Relaxed structures from a DFT study of interstitial C in AlN (P63mc)

They can include metastable forms and reference structures, such as a clean host or a free molecule. Learned potentials proposed many of the starting structures, and made any amorphous part.

A periodic cell (Al78CN78, charge +1, atomic moments summing to 0.6 μB), relaxed in r2SCAN:
157
Lattice="10.8748 2.6908 4.9791 6.2141 5.3816 -9.9581 -1.5535 8.0724 9.9581" pbc="T T T"
Al 8.074 6.141 -7.297
N 4.665 6.288 -5.596
N 10.878 6.274 -5.554
N 7.818 6.25 -5.459
Al 4.664 4.482 -4.964
Al 6.231 7.184 -4.969
Al 12.428 7.175 -4.971
Al 9.358 7.192 -4.915
N 4.658 4.494 -3.074
N 15.506 7.132 -3.09
N 6.207 7.182 -3.078
N 12.416 7.171 -3.065
N 10.835 9.876 -3.075
N 13.874 9.865 -3.087
N 7.762 4.477 -3.036
N 9.325 7.187 -3.035
N 7.76 9.876 -3.046
Al 3.107 3.596 -2.482
Al 6.202 3.585 -2.473
Al 13.953 6.242 -2.482
Al 4.661 6.284 -2.475
Al 7.76 6.284 -2.482
Al 10.867 6.274 -2.46
Al 15.278 8.846 -2.464
Al 6.205 8.975 -2.474
Al 9.304 8.981 -2.458
Al 12.351 8.967 -2.478
N 1.541 0.906 -0.596
N 3.1 3.589 -0.581
N 6.199 3.588 -0.583
N 4.658 6.283 -0.581
N 7.757 6.289 -0.588
N 10.874 6.278 -0.562
N 13.983 6.285 -0.586
N 6.208 8.975 -0.577
N 9.315 8.977 -0.571
N 12.419 8.976 -0.581
N 4.662 11.674 -0.575
N 7.76 11.672 -0.57
N 10.869 11.661 -0.582
N 13.98 11.666 -0.582
Al 3.108 1.798 0.006
Al 4.654 4.49 0.012
Al 7.748 4.495 -0.013
Al 10.871 4.487 0.024
Al 3.111 7.186 0.008
Al 6.208 7.182 0.012
Al 9.309 7.182 0
Al 12.431 7.183 0.004
Al 4.659 9.875 0.012
Al 7.761 9.872 0.012
Al 10.865 9.873 0.019
Al 13.971 9.88 0.014
Al 6.211 12.569 0.019
Al 9.32 12.561 0.01
Al 12.418 12.559 0.005
N 3.197 1.798 1.909
N 4.656 4.496 1.908
N 7.737 4.5 1.875
N 10.867 4.485 1.947
N 1.599 4.569 1.891
N 3.131 7.209 1.903
N 6.214 7.182 1.911
N 9.31 7.182 1.894
N 12.439 7.189 1.896
N 4.667 9.883 1.912
N 7.771 9.853 1.909
N 10.874 9.865 1.914
N 13.987 9.872 1.904
N 6.242 12.541 1.925
N 12.426 12.548 1.905
N 9.327 12.556 1.914
N 15.526 12.565 1.927
C 0.447 1.986 2.216
Al 9.262 3.56 2.402
Al 10.874 6.321 2.448
Al 3.115 3.6 2.506
Al 6.203 3.593 2.487
Al 1.588 6.349 2.497
Al 4.664 6.288 2.499
Al 7.764 6.282 2.489
Al 3.117 8.989 2.498
Al 6.213 8.971 2.501
Al 9.322 8.965 2.499
Al 12.433 8.979 2.495
Al 7.795 11.62 2.505
Al 4.664 11.666 2.508
Al 10.879 11.654 2.504
Al 13.978 11.663 2.506
Al 9.396 14.347 2.504
Al 12.438 14.338 2.492
N 9.228 3.538 4.271
N 10.877 6.306 4.346
N 3.092 3.587 4.406
N 6.186 3.582 4.388
N 1.558 6.291 4.397
N 4.658 6.284 4.398
N 7.77 6.276 4.398
N 3.108 8.979 4.396
N 6.215 8.972 4.401
N 9.321 8.965 4.402
N 12.431 8.983 4.391
N 4.664 11.668 4.406
N 7.771 11.655 4.404
N 10.871 11.657 4.401
N 13.981 11.668 4.401
N 12.415 14.336 4.393
N -0.002 3.632 4.461
Al 10.789 4.472 4.611
Al 1.573 4.511 5.031
Al 4.649 4.493 4.985
Al 7.734 4.478 4.959
Al 3.112 7.188 4.992
Al 6.212 7.177 4.987
Al 9.323 7.172 4.985
Al 12.431 7.193 4.967
Al 1.558 9.871 4.987
Al 4.661 9.867 4.989
Al 7.769 9.86 4.991
Al 10.873 9.868 4.985
Al 6.222 12.521 5.042
Al 12.422 12.549 4.989
Al 9.324 12.552 4.999
Al 13.963 15.236 4.956
N 10.325 4.449 6.477
N 0.002 7.172 6.885
N 3.102 7.184 6.889
N 6.212 7.178 6.885
N 9.323 7.203 6.895
N 1.557 9.877 6.884
N 4.655 9.871 6.886
N 7.756 9.878 6.891
N 10.873 9.874 6.89
N 12.418 12.542 6.889
N 9.314 12.559 6.9
Al 0.023 8.959 7.449
Al 1.555 6.287 7.491
Al 4.654 6.286 7.476
Al 7.759 6.282 7.477
Al 3.108 8.973 7.477
Al 6.205 8.971 7.471
Al 9.304 9.004 7.475
Al 7.764 11.663 7.495
Al 10.865 11.663 7.487
Al 10.921 6.574 7.595
N 3.103 8.972 9.375
N 6.207 8.967 9.366
N 9.322 8.974 9.371
N 7.765 11.662 9.395
N 10.87 11.668 9.39
Al 9.295 7.195 10
Al 4.66 9.869 9.96
Al 7.76 9.856 9.951
Al 10.874 9.869 9.967
N 7.768 9.839 11.837
N 4.693 9.872 11.858
Al 9.321 8.976 12.459

A periodic cell (Al78CN78, charge +3, atomic moments summing to 0.6 μB), relaxed in r2SCAN:
157
Lattice="10.8748 2.6908 4.9791 6.2141 5.3816 -9.9581 -1.5535 8.0724 9.9581" pbc="T T T"
C 6.214 5.375 -8.409
N 6.214 6.829 -8.127
Al 7.921 6.363 -7.336
N 10.876 6.279 -5.557
N 4.649 6.281 -5.521
N 7.78 6.278 -5.517
Al 12.433 7.184 -4.988
Al 4.66 4.481 -4.926
Al 7.769 4.478 -4.922
Al 6.214 7.17 -4.926
Al 9.35 7.191 -4.927
N 4.664 4.484 -3.057
N 7.772 4.48 -3.052
N 6.217 7.166 -3.057
N 9.328 7.177 -3.051
N 12.446 7.186 -3.079
N 15.831 7.34 -3.147
N 7.759 9.856 -3.071
N 10.859 9.868 -3.073
N 13.943 9.882 -3.088
Al 3.11 3.588 -2.473
Al 6.214 3.582 -2.461
Al 4.657 6.276 -2.462
Al 7.772 6.276 -2.46
Al 10.867 6.275 -2.47
Al 6.213 8.959 -2.472
Al 9.314 8.973 -2.468
Al 12.39 8.983 -2.475
Al 13.857 6.201 -2.443
Al 15.378 9.054 -2.36
N 1.58 0.907 -0.64
N 3.11 3.587 -0.579
N 6.215 3.584 -0.575
N 4.661 6.274 -0.575
N 7.774 6.276 -0.575
N 10.888 6.28 -0.581
N 14.005 6.29 -0.604
N 6.213 8.959 -0.578
N 9.317 8.97 -0.573
N 12.427 8.97 -0.581
N 4.662 11.623 -0.641
N 13.974 11.65 -0.587
N 7.76 11.659 -0.573
N 10.869 11.659 -0.579
Al 6.195 12.563 -0.153
Al 3.122 1.798 -0.018
Al 1.558 4.477 -0.009
Al 4.666 4.484 0.009
Al 7.766 4.483 0.004
Al 10.88 4.485 0.002
Al 3.105 7.161 0.001
Al 6.216 7.163 0.009
Al 9.322 7.173 0.009
Al 12.424 7.185 0.02
Al 4.659 9.842 -0.019
Al 7.76 9.857 -0.004
Al 10.866 9.868 0.012
Al 9.321 12.56 -0.008
Al 12.421 12.557 0.008
Al 13.95 9.878 0.052
N 5.922 12.719 1.835
N 3.142 1.808 1.897
N 1.553 4.45 1.899
N 4.666 4.484 1.907
N 7.761 4.486 1.896
N 10.88 4.488 1.904
N 3.103 7.153 1.901
N 6.216 7.164 1.906
N 9.32 7.176 1.91
N 12.434 7.175 1.91
N 4.656 9.82 1.894
N 7.742 9.874 1.904
N 10.865 9.868 1.912
N 13.975 9.861 1.927
N 15.537 12.529 1.89
N 9.3 12.568 1.904
N 12.424 12.553 1.91
Al 9.31 3.592 2.439
Al 3.135 3.604 2.503
Al 6.218 3.59 2.489
Al 1.558 6.273 2.493
Al 4.665 6.271 2.496
Al 7.767 6.271 2.489
Al 10.876 6.284 2.482
Al 3.102 8.923 2.499
Al 6.216 8.928 2.504
Al 9.324 8.957 2.496
Al 12.421 8.967 2.507
Al 7.886 11.588 2.542
Al 10.884 11.656 2.497
Al 13.978 11.653 2.501
Al 12.431 14.345 2.482
Al 9.355 14.362 2.503
Al 4.659 11.475 2.622
N 9.297 3.597 4.339
N 0 3.553 4.375
N 3.105 3.579 4.396
N 6.207 3.587 4.393
N 1.552 6.26 4.388
N 4.657 6.276 4.394
N 7.761 6.28 4.392
N 10.872 6.267 4.405
N 3.112 8.961 4.391
N 6.208 8.969 4.396
N 9.311 8.97 4.396
N 12.42 8.96 4.402
N 4.661 11.643 4.439
N 13.976 11.65 4.398
N 7.747 11.669 4.384
N 10.866 11.661 4.397
N 12.436 14.351 4.406
Al 10.875 4.458 4.823
Al 14.005 15.255 4.823
Al 1.563 4.478 4.996
Al 4.658 4.489 4.986
Al 7.753 4.49 4.954
Al 3.105 7.162 4.987
Al 6.206 7.169 4.984
Al 9.31 7.17 4.966
Al 4.658 9.827 5.031
Al 1.567 9.854 4.985
Al 7.758 9.851 4.996
Al 10.871 9.861 4.981
Al 12.431 12.548 4.968
Al 9.328 12.564 4.998
N 9.315 7.149 6.877
N 0.006 7.169 6.877
N 3.101 7.175 6.886
N 6.202 7.182 6.883
N 1.569 9.878 6.869
N 4.661 9.863 6.905
N 7.766 9.866 6.886
N 10.876 9.852 6.883
N 9.325 12.555 6.889
N 12.446 12.558 6.878
Al 0.019 8.975 7.419
Al 1.558 6.27 7.462
Al 4.652 6.282 7.477
Al 7.732 6.297 7.479
Al 10.871 6.414 7.515
Al 3.108 8.966 7.481
Al 6.21 8.969 7.488
Al 9.313 8.975 7.474
Al 10.868 11.64 7.475
Al 7.771 11.655 7.496
N 3.111 8.967 9.378
N 6.217 8.964 9.38
N 9.325 8.953 9.371
N 7.775 11.655 9.387
N 10.885 11.659 9.371
Al 9.306 7.162 9.964
Al 4.667 9.866 9.964
Al 7.768 9.858 9.96
Al 10.88 9.857 9.953
N 4.672 9.864 11.867
N 7.772 9.857 11.862
Al 9.326 8.943 12.398

A periodic cell (Al78CN78, charge +2), relaxed in r2SCAN:
157
Lattice="10.8748 2.6908 4.9791 6.2141 5.3816 -9.9581 -1.5535 8.0724 9.9581" pbc="T T T"
Al 7.788 6.268 -7.478
N 4.638 6.254 -5.586
N 7.801 6.254 -5.587
N 10.883 6.273 -5.56
Al 6.22 7.066 -5.071
Al 4.645 4.471 -4.958
Al 9.336 7.167 -4.975
Al 12.431 7.173 -4.969
Al 6.219 8.977 -3.262
N 6.217 7.112 -3.174
N 7.837 9.903 -3.186
N 4.652 4.482 -3.059
N 7.772 4.484 -3.057
N 9.316 7.179 -3.07
N 12.43 7.17 -3.069
N 15.54 7.164 -3.079
N 10.883 9.863 -3.063
N 13.977 9.858 -3.071
Al 3.098 3.585 -2.474
Al 6.214 3.591 -2.476
Al 4.665 6.275 -2.5
Al 7.77 6.276 -2.495
Al 10.875 6.28 -2.476
Al 13.98 6.274 -2.478
Al 9.329 8.971 -2.5
Al 12.43 8.959 -2.477
Al 15.521 8.957 -2.498
C 6.223 8.983 -1.339
N 1.547 0.887 -0.57
N 3.092 3.587 -0.572
N 6.217 3.597 -0.574
N 4.665 6.278 -0.586
N 7.768 6.279 -0.579
N 10.87 6.28 -0.575
N 13.977 6.271 -0.578
N 9.324 8.969 -0.582
N 12.436 8.96 -0.578
N 13.944 11.645 -0.605
N 4.655 11.656 -0.589
N 7.768 11.656 -0.586
N 10.86 11.654 -0.575
N 6.206 8.955 -0.145
Al 3.102 1.791 0.006
Al 1.546 4.483 0.03
Al 4.645 4.458 0.003
Al 7.787 4.46 0.013
Al 10.881 4.486 0.018
Al 3.106 7.175 0.016
Al 9.331 7.17 0.027
Al 12.428 7.169 0.017
Al 10.909 9.863 0.012
Al 13.981 9.86 0.005
Al 6.211 12.556 0.016
Al 9.332 12.59 0.007
Al 12.408 12.559 0.009
Al 6.216 6.904 0.163
Al 4.422 10 0.157
Al 8.006 9.999 0.159
N 15.473 12.592 1.799
N 0.003 1.797 1.947
N 3.116 1.786 1.899
N 1.554 4.483 1.947
N 4.669 4.492 1.898
N 7.77 4.491 1.914
N 10.876 4.486 1.919
N 3.122 7.182 1.91
N 9.319 7.176 1.925
N 12.426 7.179 1.918
N 10.873 9.86 1.913
N 13.99 9.87 1.91
N 6.214 12.542 1.909
N 9.314 12.554 1.905
N 12.418 12.555 1.908
N 6.218 7.152 1.983
N 4.644 9.876 1.976
N 7.787 9.873 1.977
Al 3.13 3.574 2.478
Al 6.218 3.586 2.501
Al 9.325 3.591 2.504
Al 1.556 6.298 2.482
Al 4.639 6.261 2.545
Al 10.88 6.276 2.511
Al 3.082 8.958 2.545
Al 6.215 8.968 2.545
Al 12.435 8.97 2.505
Al 4.66 11.687 2.545
Al 7.77 11.687 2.544
Al 10.868 11.659 2.497
Al 13.973 11.665 2.474
Al 9.33 14.351 2.5
Al 12.425 14.352 2.494
Al 7.796 6.263 2.553
Al 9.349 8.952 2.551
N 3.148 3.571 4.368
N 6.226 3.586 4.399
N 9.331 3.6 4.406
N 1.562 6.315 4.371
N 4.655 6.273 4.426
N 7.777 6.279 4.436
N 10.876 6.278 4.415
N 3.106 8.975 4.425
N 6.213 8.97 4.422
N 9.328 8.957 4.434
N 12.437 8.967 4.41
N 4.662 11.668 4.427
N 7.773 11.658 4.423
N 10.864 11.653 4.394
N 13.978 11.664 4.39
N 12.432 14.346 4.396
N 0.004 3.587 4.523
Al 1.655 4.537 4.881
Al 4.683 4.475 4.997
Al 7.77 4.479 4.997
Al 10.88 4.49 5.008
Al 3.111 7.188 5.007
Al 6.213 7.175 5.004
Al 9.333 7.167 5.028
Al 1.546 9.868 5.005
Al 4.66 9.871 5.01
Al 7.771 9.864 5.005
Al 10.88 9.868 4.996
Al 6.225 12.549 5.008
Al 9.325 12.56 5.002
Al 12.391 12.557 4.985
Al 13.962 15.273 4.981
N 0 7.167 6.89
N 3.108 7.183 6.9
N 6.205 7.18 6.894
N 9.328 7.172 6.939
N 1.547 9.865 6.902
N 4.661 9.873 6.9
N 7.761 9.868 6.894
N 10.88 9.878 6.886
N 9.323 12.56 6.897
N 12.434 12.553 6.884
Al 1.56 6.279 7.457
Al 4.658 6.277 7.481
Al 7.747 6.268 7.462
Al 10.88 6.277 7.511
Al -0.004 8.965 7.483
Al 3.107 8.979 7.481
Al 6.21 8.972 7.487
Al 9.322 8.993 7.462
Al 7.773 11.66 7.483
Al 10.874 11.668 7.485
N 3.106 8.983 9.377
N 6.214 8.97 9.386
N 9.319 9.005 9.352
N 7.777 11.662 9.382
N 10.876 11.663 9.383
Al 9.228 7.227 9.862
Al 4.662 9.872 9.969
Al 7.762 9.876 9.969
Al 10.877 9.875 9.964
N 4.662 9.87 11.865
N 7.765 9.873 11.87
Al 9.314 8.971 12.432

A periodic cell (Al32CN32, charge +2), relaxed in r2SCAN:
65
Lattice="7.7677 2.6908 -4.9791 -1.5535 8.0724 -4.9791 7.7677 2.6908 4.9791" pbc="T T T"
N 4.663 9.849 -8.072
N 7.744 9.9 -8.068
Al 6.211 8.96 -7.473
N 4.662 6.251 -5.578
N 3.119 8.943 -5.585
N 6.225 8.951 -5.581
N 10.903 11.627 -5.594
N 7.748 6.246 -5.49
N 9.329 8.985 -5.485
Al 7.783 4.426 -4.969
Al 3.107 7.147 -4.993
Al 6.179 7.18 -4.954
Al 4.669 9.848 -5.001
Al 7.736 9.875 -4.953
Al 10.921 9.862 -4.966
Al 12.445 12.535 -4.993
Al 9.319 7.165 -4.95
C 1.805 4.268 -3.549
N 10.895 4.431 -3.115
N 4.697 4.464 -3.108
N 7.773 4.466 -3.096
N 3.098 7.152 -3.083
N 6.186 7.172 -3.08
N 12.477 7.167 -3.119
N 4.678 9.846 -3.105
N 10.883 9.849 -3.093
N 7.745 9.867 -3.078
N 13.931 9.852 -3.089
N 9.335 7.154 -3
N 1.121 4.736 -2.698
Al 7.709 6.24 -2.56
Al 10.971 6.214 -2.602
Al 9.315 9.018 -2.554
Al 6.266 3.555 -2.501
Al 9.313 3.619 -2.496
Al 4.655 6.26 -2.491
Al 12.387 8.94 -2.496
Al 3.148 8.966 -2.508
Al 6.213 8.955 -2.48
Al 10.917 11.607 -2.496
Al 3.399 3.402 -2.396
Al 1.522 6.593 -2.329
N 7.765 6.248 -0.65
N 10.986 6.201 -0.742
N 1.567 0.873 -0.606
N 3.115 3.57 -0.578
N 6.231 3.569 -0.61
N 9.336 3.583 -0.598
N 4.675 6.26 -0.607
N 14.012 6.252 -0.615
Al 9.395 7.116 -0.634
N 6.229 8.944 -0.587
N 9.333 8.962 -0.643
Al 3.115 1.736 -0.009
Al 4.704 4.487 -0.013
Al 7.78 4.477 -0.016
Al 10.911 4.457 -0.045
Al 12.457 7.141 -0.048
Al 6.228 7.157 -0.017
Al 7.776 9.841 -0.017
N 10.901 4.435 1.875
N 7.776 4.486 1.895
Al 6.227 3.537 2.471
Al 9.325 3.576 2.489
Al 7.47 6.131 2.647

A periodic cell (Al32CN32, charge +2), relaxed in r2SCAN:
65
Lattice="7.7677 2.6908 -4.9791 -1.5535 8.0724 -4.9791 7.7677 2.6908 4.9791" pbc="T T T"
N 4.668 9.873 -8.03
N 7.754 9.871 -8.029
Al 6.219 8.959 -7.441
Al 3.086 9.38 -7.256
N 4.673 6.277 -5.551
N 7.788 6.267 -5.56
N 6.234 8.961 -5.554
N 9.327 8.95 -5.591
N 10.896 11.655 -5.576
N 3.127 9.009 -5.452
Al 10.939 9.821 -5.43
Al 4.681 4.45 -4.96
Al 7.788 4.476 -4.971
Al 6.258 7.184 -4.964
Al 9.333 7.173 -4.969
Al 7.788 9.859 -4.979
Al 12.438 12.544 -4.959
Al -0.022 7.195 -4.923
Al 3.119 7.181 -4.928
Al 4.722 9.878 -4.927
N 11.196 9.541 -3.442
N 1.564 4.493 -3.069
N 4.689 4.457 -3.078
N 7.798 4.468 -3.077
N 12.478 7.112 -3.074
N 6.262 7.173 -3.081
N 9.328 7.154 -3.06
N 4.678 9.853 -3.055
N 7.737 9.864 -3.068
N 14.031 9.856 -3.076
N 10.869 4.49 -3.04
N 3.129 7.167 -3.004
C 10.491 10.16 -2.717
Al 0.057 3.574 -2.472
Al 6.269 3.61 -2.478
Al 9.334 3.582 -2.45
Al 3.101 3.654 -2.466
Al 4.738 6.242 -2.542
Al 7.781 6.223 -2.48
Al 1.52 6.266 -2.515
Al 10.895 6.272 -2.46
Al 6.178 8.949 -2.466
Al 3.112 9.007 -2.506
Al 12.708 8.793 -2.401
Al 8.994 8.78 -2.312
N 4.757 6.23 -0.671
N 1.578 0.889 -0.575
N 3.128 3.592 -0.568
N 6.254 3.571 -0.584
N 9.348 3.578 -0.556
N 7.808 6.267 -0.585
N 10.901 6.272 -0.575
N 14.005 6.265 -0.572
N 6.23 8.956 -0.57
N 9.318 8.954 -0.51
Al 4.705 4.463 -0.007
Al 7.797 4.476 0.021
Al 10.896 4.479 0.008
Al 9.352 7.131 0.039
Al 6.256 7.156 -0.007
Al 3.08 1.815 0.068
N 7.785 4.479 1.919
N 10.854 4.553 1.914
Al 6.267 3.542 2.517
Al 9.335 3.595 2.513

A periodic cell (Al78CN78, charge +4), relaxed in r2SCAN:
157
Lattice="10.8748 2.6908 4.9791 6.2141 5.3816 -9.9581 -1.5535 8.0724 9.9581" pbc="T T T"
Al 7.786 6.254 -7.435
N 4.746 6.254 -5.615
N 7.78 6.257 -5.545
N 10.889 6.264 -5.487
Al 4.681 4.486 -4.96
Al 6.264 7.173 -4.953
Al 9.308 7.155 -4.973
Al 12.437 7.137 -4.915
N 4.614 4.505 -3.059
N 9.271 7.148 -3.082
N 6.206 7.177 -3.055
N 15.579 7.171 -3.091
N 7.726 9.892 -3.062
N 7.745 4.473 -3.041
N 14.047 9.909 -3.048
N 12.433 7.155 -2.869
N 10.855 9.891 -2.868
Al 12.512 9.023 -2.653
Al 10.749 6.204 -2.525
Al 14.115 6.206 -2.529
Al 4.648 6.293 -2.496
Al 9.187 8.908 -2.538
Al 6.187 8.974 -2.465
Al 15.61 8.952 -2.516
Al 6.189 3.594 -2.445
Al 7.723 6.252 -2.448
Al 3.123 3.646 -2.34
Al 12.426 7.104 -0.781
Al 10.802 9.908 -0.785
N 4.611 6.264 -0.587
N 10.827 6.276 -0.607
N 14.021 6.278 -0.612
N 9.284 8.939 -0.618
N 6.205 8.958 -0.565
N 12.467 8.999 -0.572
N 4.673 11.643 -0.57
N 7.784 11.649 -0.555
N 10.885 11.703 -0.605
N 13.996 11.758 -0.627
N 1.564 0.894 -0.544
N 3.111 3.573 -0.476
N 6.191 3.593 -0.542
N 7.743 6.271 -0.547
Al 14.239 10.02 -0.175
Al 10.865 4.491 0.041
Al 3.131 7.182 0.046
Al 6.187 7.17 0.027
Al 9.292 7.168 0.028
Al 4.654 9.854 0.013
Al 7.753 9.863 0.022
Al 6.224 12.543 0.027
Al 3.118 1.762 0.084
Al 1.545 4.348 0.146
Al 4.665 4.483 0.086
Al 7.746 4.478 0.056
Al 9.322 12.55 0.051
Al 12.531 9.03 1.265
N 14.055 9.913 1.705
N 0.041 1.798 1.923
N 10.881 4.535 1.94
N 3.08 7.148 1.919
N 6.185 7.167 1.933
N 9.303 7.17 1.927
N 7.806 9.846 1.921
N 4.653 9.851 1.912
N 6.241 12.537 1.925
N 12.419 12.521 1.927
N 15.526 12.572 1.921
N 3.137 1.769 1.982
N 1.563 4.473 1.992
N 4.669 4.477 1.988
N 7.75 4.475 1.968
N 9.378 12.481 1.957
N 12.334 7.548 2.4
N 11.148 9.597 2.396
Al 9.32 3.59 2.522
Al 7.731 6.269 2.52
Al 3.114 8.949 2.53
Al 6.205 8.966 2.508
Al 4.694 11.643 2.512
Al 7.78 11.64 2.53
Al 13.991 11.652 2.474
Al 12.432 14.34 2.535
Al 3.125 3.568 2.57
Al 6.212 3.571 2.581
Al 1.538 6.271 2.564
Al 4.646 6.269 2.551
Al 10.782 6.266 2.593
Al 9.254 8.903 2.589
Al 10.926 11.641 2.617
Al 9.347 14.312 2.551
C 11.922 8.676 3.172
N -0.013 3.585 4.43
N 9.33 3.582 4.42
N 1.538 6.294 4.44
N 7.762 6.29 4.421
N 12.276 8.88 4.446
N 3.088 8.982 4.424
N 6.194 8.981 4.403
N 7.763 11.647 4.424
N 13.962 11.613 4.377
N 4.659 11.654 4.412
N 3.106 3.591 4.483
N 4.64 6.282 4.468
N 10.852 6.259 4.462
N 9.28 8.965 4.46
N 10.868 11.656 4.475
N 12.429 14.331 4.457
N 6.206 3.579 4.552
Al 1.526 4.503 5.006
Al 4.633 4.504 5.047
Al 7.807 4.505 4.991
Al 10.884 4.457 5.021
Al 3.075 7.203 5.018
Al 6.209 7.202 4.987
Al 1.547 9.888 5.034
Al 4.646 9.87 5.015
Al 7.722 9.867 5.036
Al 6.209 12.543 5.014
Al 9.297 12.538 5.026
Al 12.439 12.53 5.017
Al 14.01 15.237 4.976
Al 9.306 7.174 5.05
Al 10.749 9.917 5.113
N -0.007 7.212 6.921
N 3.063 7.234 6.907
N 6.219 7.221 6.879
N 9.345 7.2 6.921
N 4.633 9.881 6.918
N 7.753 9.869 6.929
N 1.51 9.969 6.936
N 9.304 12.517 6.914
N 12.438 12.519 6.899
N 10.868 9.865 6.954
Al 4.644 6.443 7.432
Al 1.533 6.302 7.506
Al 10.869 6.268 7.523
Al 7.778 6.355 7.453
Al -0.004 8.995 7.521
Al 3.073 9.023 7.526
Al 6.195 9.007 7.518
Al 9.303 8.983 7.535
Al 7.738 11.646 7.527
Al 10.874 11.662 7.528
N 3.106 8.963 9.428
N 6.201 8.988 9.418
N 9.321 9.01 9.419
N 7.755 11.675 9.428
N 10.873 11.697 9.416
Al 6.217 7.204 9.984
Al 9.342 7.233 9.989
Al 4.651 9.876 10.021
Al 7.757 9.88 10.009
Al 10.869 9.901 10.007
N 4.664 9.858 11.935
N 7.761 9.868 11.909
Al 9.325 8.98 12.475

A periodic cell (Al32CN32, charge +4), relaxed in r2SCAN:
65
Lattice="7.7677 2.6908 -4.9791 -1.5535 8.0724 -4.9791 7.7677 2.6908 4.9791" pbc="T T T"
N 4.664 9.817 -8.103
N 7.762 9.821 -8.061
Al 3.169 8.918 -7.453
Al 6.209 8.967 -7.468
N 4.647 6.282 -5.596
N 7.76 6.28 -5.553
N 3.126 8.953 -5.571
N 6.216 8.992 -5.571
N 9.302 8.994 -5.567
N 10.841 11.656 -5.568
Al 7.677 4.531 -4.964
Al 3.109 7.167 -4.967
Al 6.16 7.188 -5.004
Al 9.348 7.191 -4.996
Al 4.658 9.872 -4.99
Al 10.877 9.86 -4.979
Al 12.427 12.516 -4.997
Al 7.76 9.7 -4.866
Al 9.366 3.555 -3.192
N 1.543 4.476 -3.085
N 4.608 4.496 -3.129
N 10.906 4.501 -3.085
N 3.095 7.175 -3.079
N 6.175 7.208 -3.13
N 9.363 7.188 -3.122
N 12.441 7.166 -3.087
N 13.99 9.849 -3.088
N 4.659 9.869 -3.087
N 10.888 9.853 -3.089
N 7.795 9.841 -2.986
N 7.739 4.495 -2.944
Al 6.039 3.483 -2.607
Al 7.767 6.474 -2.607
Al 3.094 3.612 -2.469
Al 1.567 6.29 -2.485
Al 4.645 6.284 -2.505
Al 10.869 6.272 -2.487
Al 3.1 8.941 -2.486
Al 9.392 8.932 -2.472
Al 6.184 8.961 -2.47
Al 12.43 8.961 -2.501
Al 0.001 3.741 -2.433
Al 7.586 4.585 -1.027
N 6.144 3.561 -0.697
N 7.752 6.346 -0.697
N 3.109 3.614 -0.596
N 4.653 6.275 -0.608
N 10.853 6.255 -0.59
N 13.97 6.276 -0.572
N 6.191 8.944 -0.597
N 9.336 8.951 -0.59
N 1.557 0.891 -0.336
N 9.076 3.721 -0.087
Al 3.238 1.875 0.007
Al 4.656 4.507 -0.011
Al 6.186 7.157 -0.013
Al 9.313 7.165 -0.009
Al 12.385 7.21 -0.025
Al 7.756 9.707 0.009
Al 11.011 4.563 0.113
C 8.456 4.075 0.943
N 7.877 4.416 1.971
N 10.906 4.468 1.993
Al 6.077 3.498 2.547
Al 9.621 3.41 2.804

A periodic cell (Al32CN32, charge +4), relaxed in r2SCAN:
65
Lattice="7.7677 2.6908 -4.9791 -1.5535 8.0724 -4.9791 7.7677 2.6908 4.9791" pbc="T T T"
N 7.751 9.891 -8.062
N 4.633 9.923 -8.038
Al 6.203 9.077 -7.464
Al 3.11 9.009 -7.395
N 7.837 6.266 -5.573
N 6.214 9.051 -5.571
N 3.129 8.961 -5.509
N 9.296 8.985 -5.525
N 10.863 11.696 -5.525
Al 6.346 7.274 -5.397
N 4.817 6.221 -5.06
Al 7.816 4.477 -4.963
Al 0.014 7.197 -4.972
Al 12.429 12.555 -4.955
Al 9.339 7.203 -4.943
Al 4.656 9.879 -4.946
Al 7.758 9.905 -4.941
Al 10.713 9.975 -4.851
Al 3.043 7.233 -4.83
C 5.274 5.975 -3.786
N 1.567 4.524 -3.061
N 7.802 4.486 -3.066
N 10.863 4.515 -3.077
N 4.842 4.815 -3.13
N 6.038 6.917 -3.104
N 4.65 9.858 -3.06
N 9.281 7.194 -3.048
Al 12.4 8.996 -3.033
N 7.755 9.843 -3.046
N 10.826 9.913 -2.985
N 3.053 7.222 -2.93
N 12.425 7.16 -2.946
N 14.004 9.904 -2.924
Al 0.065 3.555 -2.485
Al 3.027 3.583 -2.465
Al 9.345 3.594 -2.469
Al 10.811 6.267 -2.474
Al 6.189 9.028 -2.483
Al 6.31 3.609 -2.436
Al 7.816 6.215 -2.429
Al 1.484 6.303 -2.437
Al 3.069 9.042 -2.437
Al 9.305 8.973 -2.414
Al 4.409 6.431 -1.993
N 1.578 0.901 -0.587
N 3.145 3.626 -0.594
N 6.21 3.606 -0.561
N 9.329 3.602 -0.566
N 7.766 6.297 -0.551
N 10.829 6.268 -0.579
N 14.041 6.257 -0.587
N 6.215 8.94 -0.596
N 9.359 8.982 -0.528
Al 12.428 7.032 -0.307
N 4.636 6.309 -0.202
Al 3.11 1.796 0.015
Al 7.785 4.488 0.021
Al 10.853 4.496 0.038
Al 9.326 7.201 0.032
Al 4.677 4.392 0.102
Al 6.314 7.232 0.104
N 7.787 4.485 1.904
N 10.893 4.525 1.933
Al 6.278 3.571 2.501
Al 9.333 3.586 2.51
